Relaxed structures: Hf5Ga3

One point defect at a time was put into Hf5Ga3: Ga vacancy; Hf-on-Ga antisite; Hf vacancy (15-fold site). The perfect cell has 32 atoms. Its lattice was held, and the atoms relaxed.

Hf5Ga3 (P63/mcm), relaxed in PBE (GPAW):
{"group": "P6_3/mcm", "cell": {"a": 8.023, "c": 5.711}, "sites": [["Ga", "6g", 0, 0.3936, 0.75], ["Hf", "4d", "1/3", "2/3", 0], ["Hf", "6g", 0, 0.2411, 0.25]]}

A neutral Ga vacancy in Hf5Ga3 (P63/mcm), 32-atom cell, relaxed in PBE (GPAW):
{"group": "Amm2", "cell": {"a": 11.423, "b": 13.896, "c": 8.023}, "sites": [["Ga", "2b", 0.5, 0, 0.6042], ["Ga", "4c", 0.2581, 0, 0.3932], ["Ga", "4d", 0, 0.1987, 0.1948], ["Ga", "4e", 0.5, 0.1955, 0.1982], ["Ga", "8f", 0.2438, 0.1977, 0.8052], ["Hf", "2a", 0, 0, 0.2286], ["Hf", "2b", 0.5, 0, 0.2427], ["Hf", "4c", 0.257, 0, 0.7579], ["Hf", "4d", 0, 0.1176, 0.8727], ["Hf", "4e", 0.5, 0.1213, 0.8786], ["Hf", "8f", 0.1238, 0.1576, 0.5033], ["Hf", "8f", 0.2487, 0.1202, 0.1212], ["Hf", "8f", 0.3728, 0.1706, 0.5022]]}

A neutral Hf-on-Ga antisite in Hf5Ga3 (P63/mcm), 32-atom cell, relaxed in PBE (GPAW):
{"group": "Amm2", "cell": {"a": 11.423, "b": 13.896, "c": 8.023}, "sites": [["Ga", "2b", 0.5, 0, 0.6109], ["Ga", "4c", 0.2368, 0, 0.3998], ["Ga", "4d", 0, 0.1953, 0.194], ["Ga", "4e", 0.5, 0.1976, 0.1981], ["Ga", "8f", 0.2569, 0.1971, 0.8047], ["Hf", "2a", 0, 0, 0.22], ["Hf", "2a", 0, 0, 0.588], ["Hf", "2b", 0.5, 0, 0.2478], ["Hf", "4c", 0.249, 0, 0.7653], ["Hf", "4d", 0, 0.1203, 0.8707], ["Hf", "4e", 0.5, 0.1202, 0.8826], ["Hf", "8f", 0.1272, 0.1745, 0.5003], ["Hf", "8f", 0.2519, 0.121, 0.1229], ["Hf", "8f", 0.376, 0.1634, 0.5003]]}

A neutral Hf vacancy (15-fold site) in Hf5Ga3 (P63/mcm), 32-atom cell, relaxed in PBE (GPAW):
{"group": "Amm2", "cell": {"a": 11.423, "b": 13.896, "c": 8.023}, "sites": [["Ga", "2a", 0, 0, 0.5963], ["Ga", "2b", 0.5, 0, 0.6046], ["Ga", "4c", 0.2324, 0, 0.4001], ["Ga", "4d", 0, 0.1735, 0.2059], ["Ga", "4e", 0.5, 0.1992, 0.1927], ["Ga", "8f", 0.2588, 0.1971, 0.8024], ["Hf", "2b", 0.5, 0, 0.2343], ["Hf", "4c", 0.2476, 0, 0.7597], ["Hf", "4d", 0, 0.1183, 0.8762], ["Hf", "4e", 0.5, 0.1206, 0.8768], ["Hf", "8f", 0.1251, 0.1811, 0.5121], ["Hf", "8f", 0.2535, 0.1183, 0.1168], ["Hf", "8f", 0.3729, 0.1609, 0.4939]]}
